Relaxed structures: Hf4Ni4PbSi3

One point defect at a time was put into Hf4Ni4PbSi3: Pb-on-Ni antisite; Hf vacancy (site 1 of 2); Ni-on-Hf antisite (site 2 of 2). The perfect cell has 24 atoms. Its lattice was held, and the atoms relaxed.

A neutral Pb-on-Ni antisite in Hf4Ni4PbSi3 (P-43m), 24-atom cell, relaxed in PBEsol (VASP):
{"group": "R3m", "cell": {"a": 8.237, "c": 20.175}, "sites": [["Hf", "3a", 0, 0, 0.5026], ["Hf", "3a", 0, 0, 0.9727], ["Hf", "9b", 0.0342, 0.5171, 0.5086], ["Hf", "9b", 0.168, 0.336, 0.3331], ["Ni", "3a", 0, 0, 0.6209], ["Ni", "9b", 0.0019, 0.501, 0.6317], ["Ni", "9b", 0.0164, 0.5082, 0.1258], ["Pb", "3a", 0, 0, 0.1107], ["Pb", "3a", 0, 0, 0.2524], ["Pb", "3a", 0, 0, 0.748], ["Si", "9b", 0.0125, 0.5063, 0.2506], ["Si", "9b", 0.1842, 0.3683, 0.081]]}

A neutral Hf vacancy (site 1 of 2) in Hf4Ni4PbSi3 (P-43m), 24-atom cell, relaxed in PBEsol (VASP):
{"group": "F-43m", "cell": {"a": 11.648}, "sites": [["Hf", "4b", 0, 0, 0.5], ["Hf", "24g", 0.0006, 0.25, 0.25], ["Ni", "16e", 0.1123, 0.1123, 0.8877], ["Ni", "16e", 0.1208, 0.1208, 0.3792], ["Pb", "4c", 0.25, 0.25, 0.25], ["Pb", "4d", 0.25, 0.25, 0.75], ["Si", "24f", 0, 0, 0.2514]]}

A neutral Ni-on-Hf antisite (site 2 of 2) in Hf4Ni4PbSi3 (P-43m), 24-atom cell, spin-polarized, relaxed in PBEsol (VASP):
{"group": "I-4m2", "cell": {"a": 8.237, "c": 11.648}, "sites": [["Hf", "2c", 0, 0.5, 0.25], ["Hf", "4e", 0, 0, 0.2524], ["Hf", "8g", 0.2498, 0.2498, 0], ["Ni", "2d", 0, 0.5, 0.75], ["Ni", "8i", 0, 0.2401, 0.867], ["Ni", "8i", 0, 0.2428, 0.3718], ["Pb", "4f", 0, 0.5, 0.5105], ["Si", "2a", 0, 0, 0], ["Si", "2b", 0, 0, 0.5], ["Si", "8h", 0.247, 0.253, 0.75]]}
